Relaxed structures: NiCuAl2

Films of NiCuAl2 with (110) faces were cut to different thicknesses. Each has the bulk's composition, and bare surfaces. The in-plane lattice was held at the bulk's, and all atoms relaxed.

NiCuAl2 (Fm-3m), relaxed in r2SCAN+rVV10 (our DFT code):
{"group": "Fm-3m", "cell": {"a": 5.798}, "sites": [["Al", "8c", 0.25, 0.25, 0.25], ["Cu", "4b", 0, 0, 0.5], ["Ni", "4a", 0, 0, 0]]}

NiCuAl2 (Fm-3m), relaxed in LDA (CP2K):
{"group": "Fm-3m", "cell": {"a": 5.734}, "sites": [["Al", "8c", 0.25, 0.25, 0.25], ["Cu", "4b", 0, 0, 0.5], ["Ni", "4a", 0, 0, 0]]}

The (110) surface of NiCuAl2 (Fm-3m), 4.1 Å film, relaxed in r2SCAN+rVV10 (our DFT code):
8
Lattice="5.7978 0 0 0 4.0997 0 0 0 15.0524" pbc="T T F"
Al 1.496 0 6.456
Al 4.302 0 6.456
Cu 0 2.05 6.503
Ni 2.899 2.05 6.643
Ni 0 0 8.409
Cu 2.899 0 8.549
Al 1.403 2.05 8.596
Al 4.394 2.05 8.596

The (110) surface of NiCuAl2 (Fm-3m), 4.1 Å film, relaxed in LDA (CP2K):
8
Lattice="5.7342 0 0 0 4.0547 0 0 0 15.0524" pbc="T T F"
Al 1.482 0 6.46
Al 4.252 0 6.46
Cu 0 2.027 6.513
Ni 2.867 2.027 6.661
Ni 0 0 8.391
Cu 2.867 0 8.54
Al 1.385 2.027 8.593
Al 4.349 2.027 8.593

The (110) surface of NiCuAl2 (Fm-3m), 6.2 Å film, relaxed in r2SCAN+rVV10 (our DFT code):
12
Lattice="5.7978 0 0 0 4.0997 0 0 0 17.1048" pbc="T T F"
Al 1.483 0 6.439
Al 4.315 0 6.439
Cu 0 2.05 6.516
Ni 2.899 2.05 6.626
Ni 0 0 8.552
Cu 2.899 0 8.552
Al 1.43 2.05 8.552
Al 4.368 2.05 8.552
Ni 2.899 2.05 10.479
Cu 0 2.05 10.588
Al 1.483 0 10.666
Al 4.315 0 10.666

The (110) surface of NiCuAl2 (Fm-3m), 6.2 Å film, relaxed in LDA (CP2K):
12
Lattice="5.7342 0 0 0 4.0547 0 0 0 17.1048" pbc="T T F"
Al 1.466 0 6.451
Al 4.268 0 6.451
Cu 0 2.027 6.531
Ni 2.867 2.027 6.67
Ni 0 0 8.552
Cu 2.867 0 8.552
Al 1.406 2.027 8.552
Al 4.329 2.027 8.552
Ni 2.867 2.027 10.435
Cu 0 2.027 10.574
Al 1.466 0 10.654
Al 4.268 0 10.654

The (110) surface of NiCuAl2 (Fm-3m), 8.2 Å film, relaxed in r2SCAN+rVV10 (our DFT code):
16
Lattice="5.7978 0 0 0 4.0997 0 0 0 19.1572" pbc="T T F"
Al 1.482 0 6.418
Al 4.316 0 6.418
Cu 0 2.05 6.509
Ni 2.899 2.05 6.63
Cu 2.899 0 8.549
Al 1.434 2.05 8.546
Al 4.363 2.05 8.546
Ni 0 0 8.563
Al 1.464 0 10.612
Al 4.333 0 10.612
Cu 0 2.05 10.608
Ni 2.899 2.05 10.595
Ni 0 0 12.527
Cu 2.899 0 12.648
Al 1.417 2.05 12.739
Al 4.381 2.05 12.739

The (110) surface of NiCuAl2 (Fm-3m), 8.2 Å film, relaxed in LDA (CP2K):
16
Lattice="5.7342 0 0 0 4.0547 0 0 0 19.1572" pbc="T T F"
Al 1.465 0 6.439
Al 4.27 0 6.439
Cu 0 2.027 6.539
Ni 2.867 2.027 6.687
Ni 0 0 8.584
Cu 2.867 0 8.551
Al 1.413 2.027 8.56
Al 4.321 2.027 8.56
Al 1.454 0 10.597
Al 4.28 0 10.597
Cu 0 2.027 10.606
Ni 2.867 2.027 10.574
Ni 0 0 12.47
Cu 2.867 0 12.618
Al 1.403 2.027 12.718
Al 4.332 2.027 12.718

The (110) surface of NiCuAl2 (Fm-3m), 10.3 Å film, relaxed in r2SCAN+rVV10 (our DFT code):
20
Lattice="5.7978 0 0 0 4.0997 0 0 0 21.2096" pbc="T T F"
Al 1.482 0 6.425
Al 4.316 0 6.425
Cu 0 2.05 6.512
Ni 2.899 2.05 6.635
Al 1.436 2.05 8.54
Al 4.362 2.05 8.54
Ni 0 0 8.573
Cu 2.899 0 8.555
Al 1.452 0 10.605
Al 4.346 0 10.605
Cu 0 2.05 10.605
Ni 2.899 2.05 10.605
Ni 0 0 12.637
Cu 2.899 0 12.654
Al 1.436 2.05 12.669
Al 4.362 2.05 12.669
Ni 2.899 2.05 14.575
Cu 0 2.05 14.698
Al 1.482 0 14.785
Al 4.316 0 14.785

The (110) surface of NiCuAl2 (Fm-3m), 10.3 Å film, relaxed in LDA (CP2K):
20
Lattice="5.7342 0 0 0 4.0547 0 0 0 21.2096" pbc="T T F"
Al 1.464 0 6.455
Al 4.27 0 6.455
Cu 0 2.027 6.55
Ni 2.867 2.027 6.696
Ni 0 0 8.612
Cu 2.867 0 8.57
Al 1.417 2.027 8.561
Al 4.318 2.027 8.561
Al 1.442 0 10.605
Al 4.292 0 10.605
Cu 0 2.027 10.605
Ni 2.867 2.027 10.605
Ni 0 0 12.598
Cu 2.867 0 12.64
Al 1.417 2.027 12.648
Al 4.318 2.027 12.648
Ni 2.867 2.027 14.514
Cu 0 2.027 14.66
Al 1.464 0 14.755
Al 4.27 0 14.755
